Relaxed structures: Pb5SnS3Se3

The amount of As in Pb5SnS3Se3 was varied, by putting it in place of one S atom (site 2 of 3) in cells of 48 and 24 atoms. In each cell the atoms and the lattice relaxed.

As substituting for S (site 2 of 3) in Pb5SnS3Se3 (P3m1), 8.33% As, relaxed in r2SCAN:
{"group": "P3m1", "cell": {"a": 8.547, "c": 20.982}, "sites": [["As", "1a", 0, 0, 0.5871], ["Pb", "1a", 0, 0, 0.3427], ["Pb", "1a", 0, 0, 0.8221], ["Pb", "1b", "1/3", "2/3", 0.169], ["Pb", "1c", "2/3", "1/3", 0.5047], ["Pb", "1c", "2/3", "1/3", 0.9955], ["Pb", "3d", 0.0005, 0.5003, 0.344], ["Pb", "3d", 0.167, 0.3341, 0.5062], ["Pb", "3d", 0.1676, 0.3353, 0.9953], ["Pb", "3d", 0.3331, 0.1665, 0.1696], ["Pb", "3d", 0.5026, 0.0052, 0.8206], ["S", "1b", "1/3", "2/3", 0.4191], ["S", "1c", "2/3", "1/3", 0.7479], ["S", "3d", 0.0128, 0.5064, 0.5873], ["S", "3d", 0.1607, 0.3214, 0.7406], ["S", "3d", 0.3405, 0.1703, 0.4248], ["Se", "1a", 0, 0, 0.0821], ["Se", "1b", "1/3", "2/3", 0.9106], ["Se", "1c", "2/3", "1/3", 0.2542], ["Se", "3d", 0.0013, 0.5007, 0.0832], ["Se", "3d", 0.1654, 0.3309, 0.2569], ["Se", "3d", 0.3368, 0.1684, 0.9093], ["Sn", "1b", "1/3", "2/3", 0.6579], ["Sn", "3d", 0.3177, 0.1588, 0.6645]]}

As substituting for S (site 2 of 3) in Pb5SnS3Se3 (P3m1), 8.33% As, relaxed in PBEsol:
{"group": "P3m1", "cell": {"a": 8.427, "c": 20.738}, "sites": [["As", "1a", 0, 0, 0.588], ["Pb", "1a", 0, 0, 0.3444], ["Pb", "1a", 0, 0, 0.821], ["Pb", "1b", "1/3", "2/3", 0.1698], ["Pb", "1c", "2/3", "1/3", 0.5065], ["Pb", "1c", "2/3", "1/3", 0.9955], ["Pb", "3d", 0.0014, 0.5007, 0.3445], ["Pb", "3d", 0.1657, 0.3315, 0.5066], ["Pb", "3d", 0.1671, 0.3341, 0.9949], ["Pb", "3d", 0.3336, 0.1668, 0.1697], ["Pb", "3d", 0.5011, 0.0022, 0.82], ["S", "1b", "1/3", "2/3", 0.4208], ["S", "1c", "2/3", "1/3", 0.7441], ["S", "3d", 0.1677, 0.3355, 0.7402], ["S", "3d", 0.3339, 0.1669, 0.4249], ["S", "3d", 0.5006, 0.0012, 0.5883], ["Se", "1a", 0, 0, 0.0825], ["Se", "1b", "1/3", "2/3", 0.9093], ["Se", "1c", "2/3", "1/3", 0.2556], ["Se", "3d", 0.1665, 0.333, 0.2567], ["Se", "3d", 0.3325, 0.1662, 0.9084], ["Se", "3d", 0.5001, 0.0002, 0.0825], ["Sn", "1b", "1/3", "2/3", 0.6643], ["Sn", "3d", 0.3299, 0.165, 0.6628]]}

As substituting for S (site 2 of 3) in Pb5SnS3Se3 (P3m1), 16.7% As, relaxed in r2SCAN:
24
Lattice="4.2563 0 0 -2.1282 -3.6861 0 0 0 -42.2098" pbc="T T T"
Pb 0 0 -42.088
Se 0 -2.457 -40.297
Pb 2.128 -1.229 -38.414
S 0 0 -36.761
Sn 0 -2.457 -35.091
S 2.128 -1.229 -33.552
Pb 0 0 -31.754
S 0 -2.457 -30.126
Pb 2.128 -1.229 -28.329
Se 0 0 -26.577
Pb 0 -2.457 -24.65
Se 2.128 -1.229 -22.911
Pb 0 0 -20.966
Se 0 -2.457 -19.251
Pb 2.128 -1.229 -17.274
S 0 0 -15.754
Sn 0 -2.457 -13.885
As 2.128 -1.229 -12.469
Pb 0 0 -10.652
S 0 -2.457 -8.903
Pb 2.128 -1.229 -7.225
Se 0 0 -5.401
Pb 0 -2.457 -3.548
Se 2.128 -1.229 -1.745

As substituting for S (site 2 of 3) in Pb5SnS3Se3 (P3m1), 16.7% As, relaxed in PBEsol:
24
Lattice="4.2064 0 0 -2.1032 -3.6429 0 0 0 -41.6509" pbc="T T T"
Pb 0 0 -41.549
Se 0 -2.429 -39.724
Pb 2.103 -1.214 -37.914
S 0 0 -36.227
Sn 0 -2.429 -34.639
S 2.103 -1.214 -33.072
Pb 0 0 -31.358
S 0 -2.429 -29.698
Pb 2.103 -1.214 -27.985
Se 0 0 -26.203
Pb 0 -2.429 -24.35
Se 2.103 -1.214 -22.582
Pb 0 0 -20.71
Se 0 -2.429 -18.97
Pb 2.103 -1.214 -17.064
S 0 0 -15.521
Sn 0 -2.429 -13.747
As 2.103 -1.214 -12.294
Pb 0 0 -10.556
S 0 -2.429 -8.766
Pb 2.103 -1.214 -7.174
Se 0 0 -5.308
Pb 0 -2.429 -3.531
Se 2.103 -1.214 -1.691
